Relaxed structures: TiSi

Biaxial strain was applied to TiSi in the (001) plane. Positive strain is tensile. The atoms and the rest of the lattice relaxed, so that the only stress is the imposed one.

TiSi (Pnma), relaxed in optB86b-vdW (VASP):
{"group": "Pnma", "cell": {"a": 6.512, "b": 3.635, "c": 4.99}, "sites": [["Si", "4c", 0.0446, 0.25, 0.6467], ["Ti", "4c", 0.1761, 0.25, 0.1289]]}

TiSi (Pnma), relaxed in LAK (VASP):
{"group": "Pnma", "cell": {"a": 6.546, "b": 3.648, "c": 5.015}, "sites": [["Si", "4c", 0.0437, 0.25, 0.6427], ["Ti", "4c", 0.1753, 0.25, 0.1279]]}

TiSi (Pnma), -1% biaxial strain in the (001) plane, relaxed in r2SCAN (our DFT code):
{"group": "Pnma", "cell": {"a": 6.441, "b": 3.597, "c": 5.013}, "sites": [["Si", "4c", 0.0446, 0.25, 0.6441], ["Ti", "4c", 0.1742, 0.25, 0.1272]]}

TiSi (Pnma), -1% biaxial strain in the (001) plane, relaxed in PBEsol (our DFT code):
{"group": "Pnma", "cell": {"a": 6.391, "b": 3.584, "c": 4.988}, "sites": [["Si", "4c", 0.0448, 0.25, 0.6457], ["Ti", "4c", 0.1743, 0.25, 0.1279]]}

TiSi (Pnma), -1% biaxial strain in the (001) plane, relaxed in BEEF-vdW (VASP):
{"group": "Pnma", "cell": {"a": 6.453, "b": 3.601, "c": 5.024}, "sites": [["Si", "4c", 0.045, 0.25, 0.6445], ["Ti", "4c", 0.174, 0.25, 0.127]]}

TiSi (Pnma), -1% biaxial strain in the (001) plane, relaxed in optB86b-vdW (VASP):
{"group": "Pnma", "cell": {"a": 6.446, "b": 3.599, "c": 5.016}, "sites": [["Si", "4c", 0.0454, 0.25, 0.6459], ["Ti", "4c", 0.174, 0.25, 0.1274]]}

TiSi (Pnma), -1% biaxial strain in the (001) plane, relaxed in LAK (VASP):
{"group": "Pnma", "cell": {"a": 6.478, "b": 3.61, "c": 5.042}, "sites": [["Si", "4c", 0.0442, 0.25, 0.6419], ["Ti", "4c", 0.1737, 0.25, 0.1256]]}

TiSi (Pnma), -0.5% biaxial strain in the (001) plane, relaxed in r2SCAN (our DFT code):
{"group": "Pnma", "cell": {"a": 6.474, "b": 3.615, "c": 5.0}, "sites": [["Si", "4c", 0.0442, 0.25, 0.6444], ["Ti", "4c", 0.1752, 0.25, 0.1279]]}

TiSi (Pnma), -0.5% biaxial strain in the (001) plane, relaxed in PBEsol (our DFT code):
{"group": "Pnma", "cell": {"a": 6.424, "b": 3.603, "c": 4.976}, "sites": [["Si", "4c", 0.0445, 0.25, 0.6461], ["Ti", "4c", 0.1753, 0.25, 0.1286]]}

TiSi (Pnma), -0.5% biaxial strain in the (001) plane, relaxed in BEEF-vdW (VASP):
{"group": "Pnma", "cell": {"a": 6.486, "b": 3.619, "c": 5.011}, "sites": [["Si", "4c", 0.0446, 0.25, 0.6449], ["Ti", "4c", 0.1749, 0.25, 0.1277]]}

TiSi (Pnma), -0.5% biaxial strain in the (001) plane, relaxed in optB86b-vdW (VASP):
{"group": "Pnma", "cell": {"a": 6.479, "b": 3.617, "c": 5.003}, "sites": [["Si", "4c", 0.045, 0.25, 0.6463], ["Ti", "4c", 0.175, 0.25, 0.1281]]}

TiSi (Pnma), -0.5% biaxial strain in the (001) plane, relaxed in LAK (VASP):
{"group": "Pnma", "cell": {"a": 6.511, "b": 3.629, "c": 5.029}, "sites": [["Si", "4c", 0.0439, 0.25, 0.6423], ["Ti", "4c", 0.1745, 0.25, 0.1267]]}

TiSi (Pnma), +0.5% biaxial strain in the (001) plane, relaxed in r2SCAN (our DFT code):
{"group": "Pnma", "cell": {"a": 6.539, "b": 3.652, "c": 4.975}, "sites": [["Si", "4c", 0.0434, 0.25, 0.6452], ["Ti", "4c", 0.1771, 0.25, 0.1292]]}

TiSi (Pnma), +0.5% biaxial strain in the (001) plane, relaxed in PBEsol (our DFT code):
{"group": "Pnma", "cell": {"a": 6.488, "b": 3.639, "c": 4.951}, "sites": [["Si", "4c", 0.0437, 0.25, 0.6469], ["Ti", "4c", 0.1772, 0.25, 0.13]]}

TiSi (Pnma), +0.5% biaxial strain in the (001) plane, relaxed in BEEF-vdW (VASP):
{"group": "Pnma", "cell": {"a": 6.551, "b": 3.655, "c": 4.986}, "sites": [["Si", "4c", 0.0438, 0.25, 0.6457], ["Ti", "4c", 0.1769, 0.25, 0.1291]]}

TiSi (Pnma), +0.5% biaxial strain in the (001) plane, relaxed in optB86b-vdW (VASP):
{"group": "Pnma", "cell": {"a": 6.544, "b": 3.653, "c": 4.978}, "sites": [["Si", "4c", 0.0442, 0.25, 0.6472], ["Ti", "4c", 0.1771, 0.25, 0.1296]]}

TiSi (Pnma), +0.5% biaxial strain in the (001) plane, relaxed in LAK (VASP):
{"group": "Pnma", "cell": {"a": 6.576, "b": 3.665, "c": 5.003}, "sites": [["Si", "4c", 0.0435, 0.25, 0.6431], ["Ti", "4c", 0.1761, 0.25, 0.129]]}

TiSi (Pnma), +1% biaxial strain in the (001) plane, relaxed in r2SCAN (our DFT code):
{"group": "Pnma", "cell": {"a": 6.571, "b": 3.67, "c": 4.963}, "sites": [["Si", "4c", 0.043, 0.25, 0.6455], ["Ti", "4c", 0.178, 0.25, 0.1298]]}

TiSi (Pnma), +1% biaxial strain in the (001) plane, relaxed in BEEF-vdW (VASP):
{"group": "Pnma", "cell": {"a": 6.584, "b": 3.674, "c": 4.974}, "sites": [["Si", "4c", 0.0434, 0.25, 0.6462], ["Ti", "4c", 0.1779, 0.25, 0.1297]]}

TiSi (Pnma), +1% biaxial strain in the (001) plane, relaxed in optB86b-vdW (VASP):
{"group": "Pnma", "cell": {"a": 6.577, "b": 3.671, "c": 4.965}, "sites": [["Si", "4c", 0.0438, 0.25, 0.6476], ["Ti", "4c", 0.1781, 0.25, 0.1303]]}

TiSi (Pnma), +1% biaxial strain in the (001) plane, relaxed in LAK (VASP):
{"group": "Pnma", "cell": {"a": 6.609, "b": 3.683, "c": 4.989}, "sites": [["Si", "4c", 0.0431, 0.25, 0.6436], ["Ti", "4c", 0.1772, 0.25, 0.1301]]}

TiSi (Pnma), +1% biaxial strain in the (001) plane, other dimensions held, relaxed in r2SCAN (our DFT code):
{"group": "Pnma", "cell": {"a": 6.571, "b": 3.67, "c": 4.988}, "sites": [["Si", "4c", 0.0433, 0.25, 0.6452], ["Ti", "4c", 0.1774, 0.25, 0.1294]]}

TiSi (Pnma), +1% biaxial strain in the (001) plane, other dimensions held, relaxed in PBEsol (our DFT code):
{"group": "Pnma", "cell": {"a": 6.521, "b": 3.657, "c": 4.963}, "sites": [["Si", "4c", 0.0435, 0.25, 0.6469], ["Ti", "4c", 0.1775, 0.25, 0.1302]]}

TiSi (Pnma), +1% biaxial strain in the (001) plane, other dimensions held, relaxed in BEEF-vdW (VASP):
{"group": "Pnma", "cell": {"a": 6.584, "b": 3.674, "c": 4.999}, "sites": [["Si", "4c", 0.0437, 0.25, 0.6458], ["Ti", "4c", 0.1772, 0.25, 0.1293]]}

TiSi (Pnma), +1% biaxial strain in the (001) plane, other dimensions held, relaxed in optB86b-vdW (VASP):
{"group": "Pnma", "cell": {"a": 6.577, "b": 3.671, "c": 4.99}, "sites": [["Si", "4c", 0.0441, 0.25, 0.6473], ["Ti", "4c", 0.1774, 0.25, 0.1298]]}

TiSi (Pnma), +1% biaxial strain in the (001) plane, other dimensions held, relaxed in LAK (VASP):
{"group": "Pnma", "cell": {"a": 6.609, "b": 3.683, "c": 5.016}, "sites": [["Si", "4c", 0.0434, 0.25, 0.6432], ["Ti", "4c", 0.1766, 0.25, 0.1294]]}
